Cs2CaZn2SeS3 (Cm)

This crystal was derived from Cs2CaCd2S4 (C2/m) by replacing Cd by Zn, then replacing 25% of the S by Se in an ordered pattern.

The DFT code relaxed the cell in HSE06, with the DFT code's soft PAW datasets, plane waves to 420 eV, Gaussian smearing of 0.02 eV, and energies, forces and stresses corrected to twice the k-points along each axis by r2SCAN's change. A copy was also relaxed with r2SCAN and the machine-learned potential PET-OMAD-S+D3(BJ).

Computing times, on virtual CPUs of a shared AMD EPYC server
Method | k-points | One run
HSE06 | 4×2×4 | 2 min on 1 CPU
r2SCAN | 7×4×7 | 2.5 min on 1 CPU
PET-OMAD-S+D3(BJ) | n/a | under 1 s on 1 CPU
One run is the wall time to compute the 9-atom cell from scratch, at fixed geometry with those k-points, plus any analysis of its bands, orbitals and charges, which differs between methods. Semilocal runs correct the energies, forces and stresses of HSE06 for a coarse k-mesh, and a single run's time leaves them out.

The formation energy's elemental references include the S8 molecule. The HSE06 k-mesh is coarse, which can put its gap about 0.05 eV off.

Property | Method and value
Band gap (eV) | HSE06 gives 3.44, r2SCAN gives 2.95
Formation energy (eV/atom) | HSE06 gives −1.380, r2SCAN gives −1.471, PET-OMAD-S+D3(BJ) gives −1.371
Volume per atom (Å³) | HSE06 gives 27.88, r2SCAN gives 27.55, PET-OMAD-S+D3(BJ) gives 24.91
Bulk modulus (GPa) | HSE06 gives 29, r2SCAN gives 31, PET-OMAD-S+D3(BJ) gives 35
Harmonic-mean electron mass (m_e) | r2SCAN gives 0.309

In HSE06 the gap is direct.

At 0 K, PBEsol in a DFT program finds no imaginary vibration at the zone centre.

The crystal is monoclinic (Cm). Its primitive cell in POSCAR format:
Cs2CaZn2SeS3
1.0
4.0973 0 0
0 8.1542 -0.0093
-2.0486 -2.4891 7.5131
Se S Ca Zn Cs
1 3 1 2 2
Direct
0.2037 0.1595 0.4075
0.7955 0.8513 0.5909
0.471 0.2133 0.942
0.5283 0.7813 0.0567
0.9977 0.9971 0.9955
0.3296 0.0239 0.6591
0.6706 0.9687 0.3412
0.1282 0.5438 0.2563
0.8754 0.4612 0.7508